Sn2CdHgTe4 (Cm)

Sn2CdHgTe4 was derived from Mg2CdHgTe4 (Cm; itself made from CdTe by substitution) by replacing Mg by Sn.

Structure relaxed by PBEsol in the program GPAW. Also run on that structure: the hybrid HSE06 (VASP). Relaxed separately: the machine-learned potential PET-OMat-S.

Computing times, on virtual CPUs of a shared server
Method | k-points | One run
PBEsol (GPAW) | 6×6×3 | 2.5 min on 4 CPUs
r2SCAN (VASP) | 6×6×3 | not given
HSE06 (VASP) | 3×3×2 | not given
PET-OMat-S | n/a | under 1 s on 1 CPU
One run is the wall time to compute the 8-atom cell from scratch, at fixed geometry with those k-points, plus any analysis of its bands, orbitals and charges, which differs between methods.

An atom moved by 1.4 Å as the cell relaxed, so its bonds may not be those that it was built with. Spin-orbit coupling is left out of the properties listed below, though the crystal holds Hg and Te. In PBEsol, the conduction edge lies off the points of symmetry and was only roughly located, which at times puts the electron mass 10% or more off. In PBEsol, the valence edge lies off the points of symmetry and was only roughly located, which at times puts the hole mass 10% or more off.

The crystal is monoclinic (Cm). Its primitive cell in extended XYZ format, in Å:
8
Lattice="-7.8808 -2.2132 -0.0988 -7.8815 2.2107 -0.0989 1.3443 0 -7.0602" pbc="T T T"
Sn -15.032 -0.002 -1.378
Sn -2.634 -0.001 -4.103
Cd -6.68 -0.001 -4.706
Te -5.215 -0.001 -2.362
Te -11.917 -0.002 -5.902
Te -0.034 0 -5.789
Te -9.193 -0.001 -2.422
Hg -11.244 -0.002 -0.654

Cd has 3 Te at 2.76 to 2.80 Å; Sn has 6 Te at 3.09 to 3.23 Å.

Property | Method and value
Band gap (eV) | PBEsol gives 0.40, HSE06 gives 0.73
Formation energy (eV/atom) | PBEsol gives −0.197, PET-OMat-S gives −0.228
Volume per atom (Å³) | PBEsol gives 30.84, PET-OMat-S gives 34.35
Bulk modulus (GPa) | PET-OMat-S gives 16
Harmonic-mean electron mass (m_e) | PBEsol gives 0.190
Harmonic-mean hole mass (m_e) | PBEsol gives 0.24

In PBEsol the gap is indirect; the valence edge is mainly Te p and Sn s.

At 0 K, PET-OMat-S finds no imaginary vibration in a supercell of 64 atoms.